Relaxed structures: Mg8Al4Ta4SeN15

A second Se atom was put on N sites at different distances from the first, in Se-doped Mg2AlTaN4. All runs used one cell of 32 atoms, in which the atoms and the lattice relaxed.

Mg8Al4Ta4SeN15 (P1), spin-polarized, relaxed in r2SCAN:
32
Lattice="0.0093 5.888 5.2504 -0.0027 -5.8621 5.2211 6.7492 0.0193 5.2404" pbc="T T T"
N 1.644 -1.054 2.234
Mg 1.706 1.079 2.527
Al 0.014 -1.974 2.636
Mg 1.697 -0.934 4.72
N 1.729 1.174 4.669
Mg 5.001 -0.984 5.298
Ta 0.022 1.987 5.279
Al 3.384 1.987 5.283
N 3.455 -3.857 7.125
N 0.019 2.135 7.216
N 3.398 2.056 7.189
Se 1.61 -0.989 7.276
N 6.657 2.1 7.259
N 5.188 -1.091 7.409
Ta 3.378 3.888 7.799
Mg 5.028 0.928 7.872
Ta 3.646 -2.154 8.043
Mg 1.707 1.332 8.035
N 3.413 3.74 9.721
N 6.729 -2.071 9.782
N 6.689 3.831 9.895
N 5.039 -4.775 10.009
N 3.412 -2.018 10.019
N 5.084 1.114 10.006
N 1.696 1.156 10.115
Ta 6.709 -3.842 10.544
Mg 1.669 -0.948 10.475
Mg 5.114 -0.931 10.517
Al 3.424 1.998 10.515
N 5.041 -1.038 12.62
Mg 5.1 0.984 13.119
Al 6.439 -2.083 13.264

Mg8Al4Ta4SeN15 (P1), spin-polarized, relaxed in PBEsol:
32
Lattice="0.0073 5.8863 5.2229 -0.0132 -5.8754 5.2106 6.7536 0.0167 5.2133" pbc="T T T"
N 1.639 -1.064 2.224
Mg 1.709 1.073 2.507
Al 0.003 -1.989 2.621
N 1.731 1.16 4.646
Mg 1.69 -0.941 4.688
Al 3.383 1.962 5.246
Mg 5.007 -0.981 5.261
Ta 0.023 1.969 5.252
N 3.459 -3.843 7.145
N 3.401 2.057 7.15
Se 1.569 -0.972 7.241
N 0.015 2.118 7.185
N 6.661 2.081 7.234
N 5.172 -1.099 7.378
Mg 5.024 0.926 7.84
Ta 3.375 3.886 7.764
Ta 3.608 -2.113 7.978
Mg 1.71 1.349 8.025
N 6.731 -2.09 9.743
N 3.413 3.734 9.689
N 3.415 -2.059 9.927
N 6.698 3.821 9.859
N 5.034 -4.791 9.974
N 5.076 1.103 9.974
N 1.702 1.146 10.108
Mg 1.66 -0.966 10.434
Ta 6.705 -3.86 10.506
Mg 5.114 -0.951 10.463
Al 3.429 1.991 10.484
N 5.027 -1.053 12.565
Mg 5.116 0.97 13.063
Al 6.417 -2.114 13.217

Mg4Al2Ta2SeN7 (Cm), close pair, relaxed in r2SCAN:
{"group": "Cm", "cell": {"a": 10.67, "b": 13.695, "c": 7.998, "beta": 131.7}, "sites": [["Al", "2a", 0.0189, 0, 0.596], ["Al", "2a", 0.0788, 0.5, 0.6584], ["Al", "4b", 0.1621, 0.2535, 0.3349], ["Mg", "4b", 0.339, 0.1215, 0.2234], ["Mg", "4b", 0.3394, 0.3695, 0.1656], ["Mg", "4b", 0.4111, 0.3736, 0.8329], ["Mg", "4b", 0.4647, 0.1212, 0.8391], ["N", "2a", 0.3676, 0.5, 0.6364], ["N", "2a", 0.3873, 0, 0.631], ["N", "2a", 0.4664, 0.5, 0.3279], ["N", "2a", 0.4946, 0, 0.3627], ["N", "4b", 0.1267, 0.1273, 0.1918], ["N", "4b", 0.1503, 0.3737, 0.1941], ["N", "4b", 0.1909, 0.3828, 0.8113], ["N", "4b", 0.3809, 0.2489, 0.6369], ["N", "4b", 0.4907, 0.2443, 0.3483], ["Se", "4b", 0.2274, 0.1156, 0.838], ["Ta", "2a", 0.1568, 0.5, 0.3254], ["Ta", "2a", 0.1582, 0, 0.3424], ["Ta", "4b", 0.0648, 0.2625, 0.6435]]}

Mg4Al2Ta2SeN7 (Cm), close pair, relaxed in PBEsol:
{"group": "Cm", "cell": {"a": 10.671, "b": 13.678, "c": 7.996, "beta": 131.74}, "sites": [["Al", "2a", 0.4209, 0, 0.3431], ["Al", "2a", 0.4824, 0.5, 0.4047], ["Al", "4b", 0.3381, 0.2462, 0.6654], ["Mg", "4b", 0.0345, 0.3789, 0.1616], ["Mg", "4b", 0.0882, 0.1264, 0.1667], ["Mg", "4b", 0.1603, 0.1308, 0.8341], ["Mg", "4b", 0.1618, 0.379, 0.7741], ["N", "2a", 0.0051, 0.5, 0.639], ["N", "2a", 0.0343, 0, 0.6731], ["N", "2a", 0.1134, 0.5, 0.3713], ["N", "2a", 0.1336, 0, 0.3634], ["N", "4b", 0.0095, 0.2557, 0.6508], ["N", "4b", 0.1184, 0.2508, 0.3634], ["N", "4b", 0.3091, 0.1177, 0.1888], ["N", "4b", 0.3498, 0.1263, 0.8065], ["N", "4b", 0.3752, 0.3726, 0.8085], ["Se", "4b", 0.2707, 0.3849, 0.1599], ["Ta", "2a", 0.3428, 0.5, 0.6586], ["Ta", "2a", 0.3433, 0, 0.6762], ["Ta", "4b", 0.4341, 0.2377, 0.3554]]}

Mg4Al2Ta2SeN7 (Cc), middle pair, relaxed in r2SCAN:
{"group": "Cc", "cell": {"a": 10.671, "b": 11.83, "c": 8.744, "beta": 127.57}, "sites": [["Al", "4a", 0.2491, 0.17, 0.4949], ["Al", "4a", 0.2919, 0.3153, 0.0464], ["Mg", "4a", 0.121, 0.094, 0.7518], ["Mg", "4a", 0.1392, 0.3924, 0.233], ["Mg", "4a", 0.3335, 0.0743, 0.2606], ["Mg", "4a", 0.3765, 0.4153, 0.7495], ["N", "4a", 0.0927, 0.0893, 0.2556], ["N", "4a", 0.1899, 0.3237, 0.4829], ["N", "4a", 0.1905, 0.1779, 0.0139], ["N", "4a", 0.3073, 0.1014, 0.724], ["N", "4a", 0.3475, 0.4053, 0.2595], ["N", "4a", 0.4319, 0.1812, 0.502], ["N", "4a", 0.4394, 0.3216, 0.9994], ["Se", "4a", 0.0769, 0.4128, 0.7666], ["Ta", "4a", 0.0064, 0.1688, 0.0079], ["Ta", "4a", 0.494, 0.1724, 0.9521]]}

Mg4Al2Ta2SeN7 (Cc), middle pair, relaxed in PBEsol:
{"group": "Cc", "cell": {"a": 10.642, "b": 11.839, "c": 8.723, "beta": 127.42}, "sites": [["Al", "4a", 0.207, 0.1858, 0.4528], ["Al", "4a", 0.2516, 0.33, 0.0048], ["Mg", "4a", 0.1244, 0.0841, 0.753], ["Mg", "4a", 0.1673, 0.4257, 0.2397], ["Mg", "4a", 0.3608, 0.1091, 0.2675], ["Mg", "4a", 0.379, 0.4068, 0.7478], ["N", "4a", 0.0594, 0.1784, 0.5023], ["N", "4a", 0.0689, 0.3183, 0.9994], ["N", "4a", 0.1517, 0.0946, 0.2407], ["N", "4a", 0.1918, 0.3988, 0.7745], ["N", "4a", 0.3091, 0.3231, 0.4871], ["N", "4a", 0.3116, 0.1762, 0.0169], ["N", "4a", 0.4075, 0.4106, 0.2443], ["Se", "4a", 0.422, 0.0867, 0.7321], ["Ta", "4a", 0.0065, 0.3279, 0.545], ["Ta", "4a", 0.4935, 0.3313, 0.492]]}

Mg4Al2Ta2SeN7 (P1), far pair, relaxed in r2SCAN:
32
Lattice="0.0046 5.9411 5.3429 -0.0198 -5.9954 5.4037 6.8423 -0.013 5.3627" pbc="T T T"
Se 1.473 -0.985 2.134
Mg 1.728 1.417 2.785
Mg 1.691 -0.999 4.948
N 1.775 1.171 4.86
Mg 5.143 -1.033 5.445
Ta 0.018 1.974 5.402
Ta -0.007 -3.999 5.511
Al 3.478 1.95 5.45
N 3.444 -4.001 7.326
N 0.013 2.096 7.308
N 3.518 2.068 7.367
N 6.777 2.125 7.414
N 5.093 -1.063 7.513
Se 1.594 -0.91 7.47
Mg 5.138 0.896 8.084
Ta 3.58 3.832 8.089
Mg 1.723 1.424 8.181
Ta 3.797 -2.354 8.27
Al 6.309 -2.337 8.298
N 3.501 3.696 9.99
N 6.79 3.771 10.029
N 6.818 -2.223 10.145
N 3.453 -2.245 10.189
N 5.154 -4.939 10.349
Mg 1.704 -1.038 10.265
N 5.148 1.026 10.263
N 1.729 1.134 10.267
Mg 5.151 -1.065 10.828
Al 3.46 1.899 10.786
N 5.122 -1.165 12.983
Mg 5.182 0.956 13.473
Al 6.577 -2.177 13.574

Mg4Al2Ta2SeN7 (P1), far pair, relaxed in PBEsol:
32
Lattice="-0.0039 5.9461 5.3229 -0.0232 -6.0137 5.3983 6.8015 -0.0225 5.3424" pbc="T T T"
Se 1.452 -1.004 2.124
Mg 1.708 1.401 2.773
Mg 1.683 -1.008 4.917
N 1.748 1.154 4.851
Mg 5.109 -1.044 5.436
Al 3.449 1.923 5.437
Ta 0.007 1.977 5.386
Ta -0.018 -4.006 5.488
N 3.442 -4.044 7.33
N 3.501 2.067 7.348
N 6.735 2.117 7.372
N 5.03 -1.078 7.497
Se 1.649 -0.892 7.453
Mg 5.099 0.88 8.055
Ta 3.563 3.837 8.051
Mg 1.7 1.461 8.171
Ta 3.694 -2.387 8.266
Al 6.233 -2.332 8.266
N 3.476 3.688 9.954
N 6.753 3.766 9.996
N 6.771 -2.234 10.113
N 3.424 -2.285 10.181
Mg 1.687 -1.042 10.25
N 5.111 1.014 10.23
N 5.112 -4.966 10.309
N 1.709 1.126 10.252
Mg 5.115 -1.076 10.789
Al 3.44 1.893 10.755
N 6.779 2.073 12.639
N 5.113 -1.182 12.937
Mg 5.151 0.907 13.431
Al 6.561 -2.201 13.53
